Relaxed structures: IrNiGeSi

A uniaxial stress strained IrNiGeSi along [010]. Positive strain is tensile. Indices refer to the conventional cell of the ordered crystal (Pmc21). The atoms and the rest of the lattice relaxed, so that the only stress is the imposed one.

IrNiGeSi (Pmc21), -0.5% uniaxial strain along [010], relaxed in PBEsol (VASP):
{"group": "Pmc2_1", "cell": {"a": 3.441, "b": 5.885, "c": 5.406}, "sites": [["Ge", "2a", 0, 0.3161, 0.1801], ["Ir", "2b", 0.5, 0.4351, 0.4979], ["Ni", "2a", 0, 0.0523, 0.5051], ["Si", "2b", 0.5, 0.1599, 0.8169]]}

IrNiGeSi (Pmc21), -1% uniaxial strain along [010], relaxed in PBEsol (VASP):
{"group": "Pmc2_1", "cell": {"a": 3.455, "b": 5.856, "c": 5.405}, "sites": [["Ge", "2a", 0, 0.3169, 0.1799], ["Ir", "2b", 0.5, 0.435, 0.4976], ["Ni", "2a", 0, 0.053, 0.5054], ["Si", "2b", 0.5, 0.1587, 0.8172]]}

IrNiGeSi (Pmc21), -1.5% uniaxial strain along [010], relaxed in PBEsol (VASP):
{"group": "Pmc2_1", "cell": {"a": 3.469, "b": 5.826, "c": 5.403}, "sites": [["Ge", "2a", 0, 0.3178, 0.1796], ["Ir", "2b", 0.5, 0.4349, 0.4973], ["Ni", "2a", 0, 0.0536, 0.5056], ["Si", "2b", 0.5, 0.1575, 0.8175]]}

IrNiGeSi (Pmc21), -1.5% uniaxial strain along [010], other dimensions held, relaxed in PBEsol (VASP):
{"group": "Pmc2_1", "cell": {"a": 3.427, "b": 5.826, "c": 5.407}, "sites": [["Ge", "2a", 0, 0.3158, 0.1791], ["Ir", "2b", 0.5, 0.434, 0.4972], ["Ni", "2a", 0, 0.0538, 0.5059], ["Si", "2b", 0.5, 0.1585, 0.8178]]}
